Relaxed structures: GeSiN2O

The Si and Ge atoms of GeSiN2O were arranged in different patterns on the sites that they share. All patterns used one cell of 20 atoms with 8 of these sites, and the atoms and the lattice relaxed.

GeSiN2O (Cc), Cc order with 71% unlike pairs, relaxed in PBEsol (Quantum ESPRESSO):
{"group": "Cc", "cell": {"a": 9.145, "b": 5.648, "c": 4.992, "beta": 90.73}, "sites": [["Ge", "4a", 0.3414, 0.3423, 0.7717], ["N", "4a", 0.2302, 0.115, 0.6043], ["N", "4a", 0.3056, 0.3637, 0.1292], ["O", "4a", 0.0248, 0.2302, 0.1994], ["Si", "4a", 0.1926, 0.1499, 0.2661]]}

GeSiN2O (Cc), Cc order with 43% unlike pairs, relaxed in PBEsol (Quantum ESPRESSO):
{"group": "Cc", "cell": {"a": 11.473, "b": 9.167, "c": 5.636, "beta": 119.41}, "sites": [["Ge", "4a", 0.1405, 0.4228, 0.2365], ["Ge", "4a", 0.3993, 0.4215, 0.8023], ["N", "4a", 0.0579, 0.463, 0.4348], ["N", "4a", 0.0776, 0.0371, 0.4534], ["N", "4a", 0.3169, 0.0351, 0.4432], ["N", "4a", 0.3188, 0.4599, 0.439], ["O", "4a", 0.1096, 0.2388, 0.1309], ["O", "4a", 0.3582, 0.2403, 0.837], ["Si", "4a", 0.1477, 0.0722, 0.2459], ["Si", "4a", 0.3889, 0.0714, 0.7922]]}
